Relaxed structures: TiMn2Sn

Films of TiMn2Sn with (100) faces were cut to different thicknesses. Each has the bulk's composition, and bare surfaces. Indices refer to the conventional cell of the ordered crystal (Ama2). The in-plane lattice was held at the bulk's, and all atoms relaxed.

The (100) surface of TiMn2Sn (Ama2), 4.4 Å film, spin-polarized, relaxed in PBEsol (GPAW) (doubtful):
8
Lattice="5.3117 0 0 -2.6559 4.9324 0 0 0 15.2105" pbc="T T F"
Sn -0.005 3.287 6.095
Ti 3.997 0.849 6.528
Mn 1.362 0.803 6.619
Mn 2.614 3.312 6.764
Mn -0.042 1.62 8.447
Mn -1.294 4.129 8.591
Ti 1.341 4.084 8.682
Sn 2.651 1.645 9.116

The (100) surface of TiMn2Sn (Ama2), 6.6 Å film, spin-polarized, relaxed in PBEsol (GPAW):
12
Lattice="5.3117 0 0 -2.6559 4.9324 0 0 0 17.421" pbc="T T F"
Sn 0.018 3.253 6.227
Ti 4.03 0.796 6.391
Mn 2.669 3.321 6.634
Mn 1.056 0.646 6.801
Mn -0.008 1.681 8.711
Sn 2.657 1.658 8.711
Mn -1.225 4.108 8.711
Ti 1.62 4.27 8.711
Mn 1.056 0.646 10.62
Mn 2.669 3.321 10.787
Ti 4.03 0.796 11.03
Sn 0.018 3.253 11.194

The (100) surface of TiMn2Sn (Ama2), 8.8 Å film, spin-polarized, relaxed in PBEsol (GPAW) (doubtful):
16
Lattice="5.3117 0 0 -2.6559 4.9324 0 0 0 19.6315" pbc="T T F"
Sn -0.027 3.262 6.239
Ti 3.984 0.816 6.383
Mn 2.629 3.294 6.651
Mn 1.095 0.656 6.769
Mn 0.028 1.599 8.644
Ti 1.562 4.239 8.633
Mn -1.335 4.213 8.744
Sn 2.689 1.696 8.786
Sn 0.033 3.237 10.846
Mn 1.321 0.72 10.888
Ti 4.218 0.693 10.999
Mn 2.684 3.334 10.988
Mn -1.561 4.276 12.863
Mn -0.027 1.638 12.981
Ti 1.328 4.117 13.248
Sn 2.629 1.671 13.392
